Magnetic moments of GdAsO3 (P21/c)

The starting structure is Materials Project mp-753953.

VASP relaxed the atoms and the lattice in PBE+U, with PBE PAW potentials (O, As, Gd), a 520 eV cutoff, Gaussian smearing of 0.05 eV, U = 6 eV on Gd f and 6×2×4 k-points along the computed cell's own vectors. The spins are collinear and spin–orbit coupling is left out, so no moment has an orbital part. An atom's moment is the part within a sphere round it, so the atoms' moments needn't add up to the cell's. In a test, a search of spin orders like the one below ended with antiparallel spins for three in four known antiferromagnets, and with parallel ones for seven in eight ferromagnets.

Computing times, on virtual CPUs of a shared server
Method | k-points | Work | Runs | Total CPU time
PBE+U (VASP) | 6×2×4 | 1 cell of 20 atoms, relaxed | 4 | 8.6 h
A total includes any relaxation, mostly from another method's geometry, and further runs for band edges, spin states, other properties or references, whose cells and meshes can differ.

The PBE+U formation energy is against the pure elements, each relaxed by the same method. It includes the fitted corrections of Wang et al. (2021) that the Materials Project uses: −0.687 eV for each O. In a test on known compounds, such values lay typically 0.05 eV per atom from measured enthalpies, and over 0.18 in one case of ten. It doesn't show whether the crystal is stable against other compounds.

Net spin moment of the 20-atom cell: PBE+U gives 28.00 μB
Formation energy: PBE+U gives −2.769 eV/atom
Volume: PBE+U gives 14.81 Å³ per atom

In PBE+U the state given has parallel spins, and a gap at the computed k-points. Its spins started with sizes of 7 μB on Gd. The crystal was first relaxed from a start with parallel spins, and two other patterns of signs were then tried at that geometry. The first state is the one given. The nearest other had antiparallel spins that cancel, and lay within 1 meV per atom of Gd of it, above or below. So small a difference leaves the true order open. The relaxation kept the symmetry of the atoms and their starting spins. Any distortions of under 0.02 Å were then averaged out.

The crystal is monoclinic (P21/c). Its 20-atom cell in fractional coordinates:
a, b, c = 4.54, 11.456, 6.649 Å; α, β, γ = 90°, 121.07°, 90°
O 0.4042 0.1584 0.5189
O 0.9495 0.1825 0.0591
O 0.4801 0.4564 0.6798
O 0.5199 0.9564 0.8202
O 0.0505 0.6825 0.4409
O 0.5958 0.6584 0.9811
O 0.4042 0.3416 0.0189
O 0.9495 0.3175 0.5591
O 0.4801 0.0436 0.1798
O 0.5199 0.5436 0.3202
O 0.0505 0.8175 0.9409
O 0.5958 0.8416 0.4811
As 0.1703 0.0642 0.2673
As 0.8297 0.5642 0.2327
As 0.1703 0.4358 0.7673
As 0.8297 0.9358 0.7327
Gd 0.349 0.3436 0.3499
Gd 0.349 0.1564 0.8499
Gd 0.651 0.8436 0.1501
Gd 0.651 0.6564 0.6501

Spin moments in μB, in the same order of atoms:
PBE+U: −0.02 −0.02 −0.01 −0.01 −0.02 −0.02 −0.02 −0.02 −0.01 −0.01 −0.02 −0.02 0.00 0.00 0.00 0.00 6.84 6.84 6.84 6.84